Relaxed structures: Ge5Si2C

In Ge5Si2C, every Ge atom was replaced by Sn or Pb. Each began in the structure of Ge5Si2C, and the atoms and the lattice relaxed within its symmetry.

Ge5Si2C (P3m1), relaxed in mBEEF (VASP):
{"group": "P3m1", "cell": {"a": 3.779, "c": 12.411}, "sites": [["C", "1a", 0, 0, 0.5826], ["Ge", "1a", 0, 0, 0.905], ["Ge", "1b", "1/3", "2/3", 0.1631], ["Ge", "1b", "1/3", "2/3", 0.3599], ["Ge", "1c", "2/3", "1/3", 0.6324], ["Ge", "1c", "2/3", "1/3", 0.8309], ["Si", "1a", 0, 0, 0.0959], ["Si", "1a", 0, 0, 0.4303]]}

Ge5Si2C (P3m1), relaxed in LAK (VASP):
{"group": "P3m1", "cell": {"a": 3.852, "c": 12.611}, "sites": [["C", "1a", 0, 0, 0.5815], ["Ge", "1a", 0, 0, 0.9044], ["Ge", "1b", "1/3", "2/3", 0.1635], ["Ge", "1b", "1/3", "2/3", 0.3617], ["Ge", "1c", "2/3", "1/3", 0.6314], ["Ge", "1c", "2/3", "1/3", 0.8304], ["Si", "1a", 0, 0, 0.096], ["Si", "1a", 0, 0, 0.4311]]}

Sn5Si2C (P3m1), relaxed in r2SCAN (our DFT code):
{"group": "P3m1", "cell": {"a": 4.172, "c": 13.906}, "sites": [["C", "1a", 0, 0, 0.5739], ["Si", "1a", 0, 0, 0.0996], ["Si", "1a", 0, 0, 0.4378], ["Sn", "1a", 0, 0, 0.9146], ["Sn", "1b", "1/3", "2/3", 0.1654], ["Sn", "1b", "1/3", "2/3", 0.3693], ["Sn", "1c", "2/3", "1/3", 0.6171], ["Sn", "1c", "2/3", "1/3", 0.8222]]}

Sn5Si2C (P3m1), relaxed in PBEsol (our DFT code):
{"group": "P3m1", "cell": {"a": 4.141, "c": 13.898}, "sites": [["C", "1a", 0, 0, 0.5749], ["Si", "1a", 0, 0, 0.0998], ["Si", "1a", 0, 0, 0.4389], ["Sn", "1a", 0, 0, 0.9155], ["Sn", "1b", "1/3", "2/3", 0.1664], ["Sn", "1b", "1/3", "2/3", 0.3696], ["Sn", "1c", "2/3", "1/3", 0.615], ["Sn", "1c", "2/3", "1/3", 0.82]]}

Sn5Si2C (P3m1), relaxed in LDA (GPAW):
{"group": "P3m1", "cell": {"a": 4.101, "c": 13.745}, "sites": [["C", "1a", 0, 0, 0.5755], ["Si", "1a", 0, 0, 0.0996], ["Si", "1a", 0, 0, 0.4387], ["Sn", "1a", 0, 0, 0.9148], ["Sn", "1b", "1/3", "2/3", 0.1664], ["Sn", "1b", "1/3", "2/3", 0.3693], ["Sn", "1c", "2/3", "1/3", 0.6156], ["Sn", "1c", "2/3", "1/3", 0.82]]}

Sn5Si2C (P3m1), relaxed in mBEEF (VASP):
{"group": "P3m1", "cell": {"a": 4.171, "c": 13.887}, "sites": [["C", "1a", 0, 0, 0.5734], ["Si", "1a", 0, 0, 0.1001], ["Si", "1a", 0, 0, 0.4376], ["Sn", "1a", 0, 0, 0.9146], ["Sn", "1b", "1/3", "2/3", 0.1658], ["Sn", "1b", "1/3", "2/3", 0.37], ["Sn", "1c", "2/3", "1/3", 0.6163], ["Sn", "1c", "2/3", "1/3", 0.8221]]}

Sn5Si2C (P3m1), relaxed in LAK (VASP):
{"group": "P3m1", "cell": {"a": 4.25, "c": 14.15}, "sites": [["C", "1a", 0, 0, 0.5722], ["Si", "1a", 0, 0, 0.0998], ["Si", "1a", 0, 0, 0.4378], ["Sn", "1a", 0, 0, 0.9149], ["Sn", "1b", "1/3", "2/3", 0.1646], ["Sn", "1b", "1/3", "2/3", 0.3699], ["Sn", "1c", "2/3", "1/3", 0.6173], ["Sn", "1c", "2/3", "1/3", 0.8235]]}

Sn5Si2C (P3m1), relaxed in HSE06 (our DFT code):
{"group": "P3m1", "cell": {"a": 4.155, "c": 13.89}, "sites": [["C", "1a", 0, 0, 0.5747], ["Si", "1a", 0, 0, 0.1], ["Si", "1a", 0, 0, 0.4382], ["Sn", "1a", 0, 0, 0.9152], ["Sn", "1b", "1/3", "2/3", 0.1663], ["Sn", "1b", "1/3", "2/3", 0.37], ["Sn", "1c", "2/3", "1/3", 0.615], ["Sn", "1c", "2/3", "1/3", 0.8206]]}

Pb5Si2C (P3m1), unstable to distortion according to a learned potential, relaxed in PBEsol (our DFT code):
{"group": "P3m1", "cell": {"a": 3.525, "c": 19.418}, "sites": [["C", "1a", 0, 0, 0.5657], ["Pb", "1a", 0, 0, 0.9341], ["Pb", "1b", "1/3", "2/3", 0.1802], ["Pb", "1b", "1/3", "2/3", 0.3669], ["Pb", "1c", "2/3", "1/3", 0.6195], ["Pb", "1c", "2/3", "1/3", 0.781], ["Si", "1a", 0, 0, 0.0778], ["Si", "1a", 0, 0, 0.4747]]}

Pb5Si2C (P3m1), unstable to distortion according to a learned potential, relaxed in LDA (GPAW):
{"group": "P3m1", "cell": {"a": 3.481, "c": 19.208}, "sites": [["C", "1a", 0, 0, 0.5661], ["Pb", "1a", 0, 0, 0.9343], ["Pb", "1b", "1/3", "2/3", 0.1812], ["Pb", "1b", "1/3", "2/3", 0.3657], ["Pb", "1c", "2/3", "1/3", 0.6199], ["Pb", "1c", "2/3", "1/3", 0.7804], ["Si", "1a", 0, 0, 0.0781], ["Si", "1a", 0, 0, 0.4743]]}

Pb5Si2C (P3m1), unstable to distortion according to a learned potential, relaxed in mBEEF (VASP):
{"group": "P3m1", "cell": {"a": 3.588, "c": 19.856}, "sites": [["C", "1a", 0, 0, 0.5655], ["Pb", "1a", 0, 0, 0.9376], ["Pb", "1b", "1/3", "2/3", 0.1736], ["Pb", "1b", "1/3", "2/3", 0.3803], ["Pb", "1c", "2/3", "1/3", 0.6163], ["Pb", "1c", "2/3", "1/3", 0.7722], ["Si", "1a", 0, 0, 0.0776], ["Si", "1a", 0, 0, 0.4768]]}

Pb5Si2C (P3m1), unstable to distortion according to a learned potential, relaxed in LAK (VASP):
{"group": "P3m1", "cell": {"a": 3.724, "c": 20.423}, "sites": [["C", "1a", 0, 0, 0.563], ["Pb", "1a", 0, 0, 0.9417], ["Pb", "1b", "1/3", "2/3", 0.1721], ["Pb", "1b", "1/3", "2/3", 0.3818], ["Pb", "1c", "2/3", "1/3", 0.6134], ["Pb", "1c", "2/3", "1/3", 0.7717], ["Si", "1a", 0, 0, 0.0795], ["Si", "1a", 0, 0, 0.4768]]}

Pb5Si2C (P3m1), unstable to distortion according to a learned potential, relaxed in HSE06 (our DFT code):
{"group": "P3m1", "cell": {"a": 3.597, "c": 19.71}, "sites": [["C", "1a", 0, 0, 0.5679], ["Pb", "1a", 0, 0, 0.9337], ["Pb", "1b", "1/3", "2/3", 0.1691], ["Pb", "1b", "1/3", "2/3", 0.3803], ["Pb", "1c", "2/3", "1/3", 0.6187], ["Pb", "1c", "2/3", "1/3", 0.7785], ["Si", "1a", 0, 0, 0.0733], ["Si", "1a", 0, 0, 0.4785]]}

Pb5Si2C (P3m1), unstable to distortion according to a learned potential, relaxed in HISS (our DFT code):
{"group": "P3m1", "cell": {"a": 3.583, "c": 19.582}, "sites": [["C", "1a", 0, 0, 0.5677], ["Pb", "1a", 0, 0, 0.9346], ["Pb", "1b", "1/3", "2/3", 0.1701], ["Pb", "1b", "1/3", "2/3", 0.3799], ["Pb", "1c", "2/3", "1/3", 0.618], ["Pb", "1c", "2/3", "1/3", 0.7773], ["Si", "1a", 0, 0, 0.0743], ["Si", "1a", 0, 0, 0.4781]]}
